Relaxed structures: HfZrIr4Zn2

One point defect at a time was put into HfZrIr4Zn2: Zr vacancy; Hf-on-Zr antisite; Ir vacancy. The perfect cell has 32 atoms. Its lattice was held, and the atoms relaxed.

HfZrIr4Zn2 (P4/mmm), relaxed in r2SCAN+SOC:
{"group": "P4/mmm", "cell": {"a": 4.448, "c": 6.277}, "sites": [["Hf", "1a", 0, 0, 0], ["Ir", "4i", 0, 0.5, 0.2479], ["Zn", "1b", 0, 0, 0.5], ["Zn", "1c", 0.5, 0.5, 0], ["Zr", "1d", 0.5, 0.5, 0.5]]}

A neutral Zr vacancy in HfZrIr4Zn2 (P4/mmm), 32-atom cell, relaxed in r2SCAN:
{"group": "I4/mmm", "cell": {"a": 8.896, "c": 12.553}, "sites": [["Hf", "8f", 0.25, 0.25, 0.25], ["Ir", "16n", 0, 0.2424, 0.3778], ["Ir", "16n", 0, 0.2482, 0.1251], ["Zn", "4d", 0, 0.5, 0.25], ["Zn", "4e", 0, 0, 0.2535], ["Zn", "8h", 0.2463, 0.2463, 0.5], ["Zr", "2a", 0, 0, 0], ["Zr", "4c", 0, 0.5, 0]]}

A neutral Zr vacancy in HfZrIr4Zn2 (P4/mmm), 32-atom cell, relaxed in PBEsol:
{"group": "I4/mmm", "cell": {"a": 8.853, "c": 12.487}, "sites": [["Hf", "8f", 0.25, 0.25, 0.25], ["Ir", "16n", 0, 0.2414, 0.3786], ["Ir", "16n", 0, 0.2484, 0.125], ["Zn", "4d", 0, 0.5, 0.25], ["Zn", "4e", 0, 0, 0.2526], ["Zn", "8h", 0.2473, 0.2473, 0.5], ["Zr", "2a", 0, 0, 0], ["Zr", "4c", 0, 0.5, 0]]}

A neutral Zr vacancy in HfZrIr4Zn2 (P4/mmm), 32-atom cell, relaxed in r2SCAN+SOC:
{"group": "I4/mmm", "cell": {"a": 8.895, "c": 12.554}, "sites": [["Hf", "8f", 0.25, 0.25, 0.25], ["Ir", "16n", 0, 0.2423, 0.3778], ["Ir", "16n", 0, 0.2483, 0.1252], ["Zn", "4d", 0, 0.5, 0.25], ["Zn", "4e", 0, 0, 0.2533], ["Zn", "8h", 0.2464, 0.2464, 0.5], ["Zr", "2a", 0, 0, 0], ["Zr", "4c", 0, 0.5, 0]]}

A neutral Hf-on-Zr antisite in HfZrIr4Zn2 (P4/mmm), 32-atom cell, relaxed in r2SCAN:
{"group": "I4/mmm", "cell": {"a": 8.896, "c": 12.553}, "sites": [["Hf", "2b", 0, 0, 0.5], ["Hf", "8f", 0.25, 0.25, 0.25], ["Ir", "16n", 0, 0.2491, 0.3746], ["Ir", "16n", 0, 0.25, 0.1259], ["Zn", "4d", 0, 0.5, 0.25], ["Zn", "4e", 0, 0, 0.2499], ["Zn", "8h", 0.2499, 0.2499, 0], ["Zr", "2a", 0, 0, 0], ["Zr", "4c", 0, 0.5, 0]]}

A neutral Hf-on-Zr antisite in HfZrIr4Zn2 (P4/mmm), 32-atom cell, relaxed in PBEsol:
{"group": "I4/mmm", "cell": {"a": 8.853, "c": 12.487}, "sites": [["Hf", "2b", 0, 0, 0.5], ["Hf", "8f", 0.25, 0.25, 0.25], ["Ir", "16n", 0, 0.2492, 0.3747], ["Ir", "16n", 0, 0.25, 0.1258], ["Zn", "4d", 0, 0.5, 0.25], ["Zn", "4e", 0, 0, 0.2499], ["Zn", "8h", 0.2499, 0.2499, 0], ["Zr", "2a", 0, 0, 0], ["Zr", "4c", 0, 0.5, 0]]}

A neutral Hf-on-Zr antisite in HfZrIr4Zn2 (P4/mmm), 32-atom cell, relaxed in r2SCAN+SOC:
{"group": "I4/mmm", "cell": {"a": 8.895, "c": 12.554}, "sites": [["Hf", "2b", 0, 0, 0.5], ["Hf", "8f", 0.25, 0.25, 0.25], ["Ir", "16n", 0, 0.249, 0.3745], ["Ir", "16n", 0, 0.25, 0.126], ["Zn", "4d", 0, 0.5, 0.25], ["Zn", "4e", 0, 0, 0.2499], ["Zn", "8h", 0.2499, 0.2499, 0], ["Zr", "2a", 0, 0, 0], ["Zr", "4c", 0, 0.5, 0]]}

A neutral Ir vacancy in HfZrIr4Zn2 (P4/mmm), 32-atom cell, relaxed in r2SCAN:
{"group": "Imm2", "cell": {"a": 8.896, "b": 8.896, "c": 12.553}, "sites": [["Hf", "4c", 0.2403, 0, 0.255], ["Hf", "4c", 0.25, 0.5, 0.2501], ["Ir", "2a", 0, 0, 0.1246], ["Ir", "2a", 0, 0, 0.6277], ["Ir", "2a", 0, 0, 0.8743], ["Ir", "2b", 0, 0.5, 0.1262], ["Ir", "2b", 0, 0.5, 0.3751], ["Ir", "2b", 0, 0.5, 0.6257], ["Ir", "2b", 0, 0.5, 0.873], ["Ir", "8e", 0.2484, 0.2485, 0.8741], ["Ir", "8e", 0.2489, 0.251, 0.626], ["Zn", "4c", 0.2473, 0.5, 0.5012], ["Zn", "4c", 0.2483, 0, 0.4989], ["Zn", "4d", 0, 0.2467, 0.2514], ["Zn", "4d", 0, 0.2523, 0.7487], ["Zr", "4d", 0, 0.2386, 0.4943], ["Zr", "4d", 0, 0.2497, 0]]}

A neutral Ir vacancy in HfZrIr4Zn2 (P4/mmm), 32-atom cell, relaxed in PBEsol:
{"group": "Imm2", "cell": {"a": 8.853, "b": 8.853, "c": 12.487}, "sites": [["Hf", "4d", 0, 0.2498, 0.5], ["Hf", "4d", 0, 0.2602, 0.0052], ["Ir", "2a", 0, 0, 0.123], ["Ir", "2a", 0, 0, 0.376], ["Ir", "2a", 0, 0, 0.6255], ["Ir", "2a", 0, 0, 0.8756], ["Ir", "2b", 0, 0.5, 0.3779], ["Ir", "2b", 0, 0.5, 0.6245], ["Ir", "2b", 0, 0.5, 0.874], ["Ir", "8e", 0.248, 0.252, 0.6243], ["Ir", "8e", 0.2488, 0.2487, 0.8758], ["Zn", "4c", 0.2461, 0.5, 0.0016], ["Zn", "4c", 0.2478, 0, 0.9988], ["Zn", "4d", 0, 0.2474, 0.7511], ["Zn", "4d", 0, 0.2524, 0.2485], ["Zr", "4c", 0.2383, 0.5, 0.2442], ["Zr", "4c", 0.25, 0.5, 0.7501]]}

A neutral Ir vacancy in HfZrIr4Zn2 (P4/mmm), 32-atom cell, relaxed in r2SCAN+SOC:
{"group": "Imm2", "cell": {"a": 8.895, "b": 8.895, "c": 12.554}, "sites": [["Hf", "4c", 0.24, 0, 0.2551], ["Hf", "4c", 0.2499, 0.5, 0.2501], ["Ir", "2a", 0, 0, 0.1245], ["Ir", "2a", 0, 0, 0.628], ["Ir", "2a", 0, 0, 0.8742], ["Ir", "2b", 0, 0.5, 0.1263], ["Ir", "2b", 0, 0.5, 0.3751], ["Ir", "2b", 0, 0.5, 0.6258], ["Ir", "2b", 0, 0.5, 0.8728], ["Ir", "8e", 0.2482, 0.2483, 0.874], ["Ir", "8e", 0.2488, 0.2512, 0.6261], ["Zn", "4c", 0.2473, 0.5, 0.5011], ["Zn", "4c", 0.2482, 0, 0.4988], ["Zn", "4d", 0, 0.2463, 0.2515], ["Zn", "4d", 0, 0.2522, 0.7488], ["Zr", "4d", 0, 0.2384, 0.4942], ["Zr", "4d", 0, 0.2498, 0]]}
